Relaxed structures: In3GaAs4

One point defect at a time was put into In3GaAs4: In vacancy; As-on-In antisite; As vacancy. The perfect cell has 32 atoms. Its lattice was held, and the atoms relaxed.

A neutral In vacancy in In3GaAs4 (P-43m), 32-atom cell, spin-polarized, relaxed in PBE (VASP):
{"group": "I-42m", "cell": {"a": 12.163, "c": 12.163}, "sites": [["As", "8i", 0.1178, 0.1178, 0.9008], ["As", "8i", 0.1298, 0.1298, 0.3764], ["As", "16j", 0.1299, 0.3675, 0.6215], ["Ga", "8i", 0.2478, 0.2478, 0.9963], ["In", "2b", 0, 0, 0.5], ["In", "4c", 0, 0.5, 0], ["In", "16j", 0.0045, 0.244, 0.7583]]}

A neutral As-on-In antisite in In3GaAs4 (P-43m), 32-atom cell, relaxed in PBE (VASP):
{"group": "I-42m", "cell": {"a": 12.163, "c": 12.163}, "sites": [["As", "2a", 0, 0, 0], ["As", "8i", 0.1294, 0.1294, 0.8826], ["As", "8i", 0.1299, 0.1299, 0.3799], ["As", "16j", 0.1294, 0.3693, 0.6205], ["Ga", "8i", 0.2494, 0.2494, 0.5011], ["In", "2b", 0, 0, 0.5], ["In", "4c", 0, 0.5, 0], ["In", "16j", 0.0008, 0.2494, 0.249]]}

A neutral As vacancy in In3GaAs4 (P-43m), 32-atom cell, relaxed in PBE (VASP):
{"group": "R3m", "cell": {"a": 17.201, "c": 10.534}, "sites": [["As", "9b", 0.0822, 0.1644, 0.6714], ["As", "9b", 0.167, 0.3341, 0.3223], ["As", "9b", 0.1728, 0.0864, 0.3359], ["As", "18c", 0.0048, 0.2458, 0.0085], ["Ga", "3a", 0, 0, 0.6999], ["Ga", "9b", 0.0013, 0.5006, 0.7466], ["In", "9b", 0.0835, 0.167, 0.4156], ["In", "9b", 0.1377, 0.0688, 0.0834], ["In", "18c", 0.0807, 0.4138, 0.4222]]}
